Relaxed structures: VSi3C4

In VSi3C4, one C atom in 16 (site 3 of 4) was replaced by B, N or P. All runs used one cell of 32 atoms, in which the atoms and the lattice relaxed.

VSi3C4 (P3m1), spin-polarized, relaxed in PBEsol (VASP):
{"group": "P3m1", "cell": {"a": 3.093, "c": 10.282}, "sites": [["C", "1a", 0, 0, 0.503], ["C", "1a", 0, 0, 0.9913], ["C", "1b", "1/3", "2/3", 0.2594], ["C", "1c", "2/3", "1/3", 0.7472], ["Si", "1a", 0, 0, 0.6886], ["Si", "1b", "1/3", "2/3", 0.4425], ["Si", "1c", "2/3", "1/3", 0.9339], ["V", "1a", 0, 0, 0.186]]}

B substituting for C (site 3 of 4) in VSi3C4 (P3m1), 1 in 16, spin-polarized, relaxed in PBEsol (VASP):
{"group": "P3m1", "cell": {"a": 6.241, "c": 10.202}, "sites": [["B", "1a", 0, 0, 0.4924], ["C", "1a", 0, 0, 0.9975], ["C", "1b", "1/3", "2/3", 0.7477], ["C", "1c", "2/3", "1/3", 0.26], ["C", "3d", 0.0005, 0.5002, 0.9927], ["C", "3d", 0.0011, 0.5006, 0.502], ["C", "3d", 0.1722, 0.3445, 0.2533], ["C", "3d", 0.3338, 0.1669, 0.7489], ["Si", "1a", 0, 0, 0.6871], ["Si", "1b", "1/3", "2/3", 0.9348], ["Si", "1c", "2/3", "1/3", 0.4447], ["Si", "3d", 0.1704, 0.3408, 0.4413], ["Si", "3d", 0.3316, 0.1658, 0.936], ["Si", "3d", 0.5001, 0.0001, 0.6889], ["V", "1a", 0, 0, 0.1961], ["V", "3d", 0.5018, 0.0035, 0.1861]]}

N substituting for C (site 3 of 4) in VSi3C4 (P3m1), 1 in 16, spin-polarized, relaxed in PBEsol (VASP):
{"group": "P3m1", "cell": {"a": 6.16, "c": 10.301}, "sites": [["C", "1a", 0, 0, 0.9884], ["C", "1b", "1/3", "2/3", 0.7466], ["C", "1c", "2/3", "1/3", 0.2556], ["C", "3d", 0.1637, 0.3274, 0.263], ["C", "3d", 0.3332, 0.1666, 0.7456], ["C", "3d", 0.5001, 0.0002, 0.9898], ["C", "3d", 0.5011, 0.0021, 0.5038], ["N", "1a", 0, 0, 0.507], ["Si", "1a", 0, 0, 0.6929], ["Si", "1b", "1/3", "2/3", 0.9352], ["Si", "1c", "2/3", "1/3", 0.438], ["Si", "3d", 0.0005, 0.5002, 0.6892], ["Si", "3d", 0.1681, 0.3363, 0.4411], ["Si", "3d", 0.3334, 0.1667, 0.9345], ["V", "1a", 0, 0, 0.1843], ["V", "3d", 0.0055, 0.5027, 0.1863]]}

P substituting for C (site 3 of 4) in VSi3C4 (P3m1), 1 in 16, spin-polarized, relaxed in PBEsol (VASP):
{"group": "P3m1", "cell": {"a": 6.253, "c": 10.424}, "sites": [["C", "1a", 0, 0, 0.9875], ["C", "1b", "1/3", "2/3", 0.7475], ["C", "1c", "2/3", "1/3", 0.2609], ["C", "3d", 0.0013, 0.5006, 0.9903], ["C", "3d", 0.1702, 0.3403, 0.2543], ["C", "3d", 0.3395, 0.1698, 0.7513], ["C", "3d", 0.5003, 0.0006, 0.5039], ["P", "1a", 0, 0, 0.5081], ["Si", "1a", 0, 0, 0.719], ["Si", "1b", "1/3", "2/3", 0.9342], ["Si", "1c", "2/3", "1/3", 0.4403], ["Si", "3d", 0.0013, 0.5006, 0.6897], ["Si", "3d", 0.1837, 0.3674, 0.4311], ["Si", "3d", 0.3368, 0.1684, 0.9378], ["V", "1a", 0, 0, 0.1852], ["V", "3d", 0.5027, 0.0055, 0.1834]]}
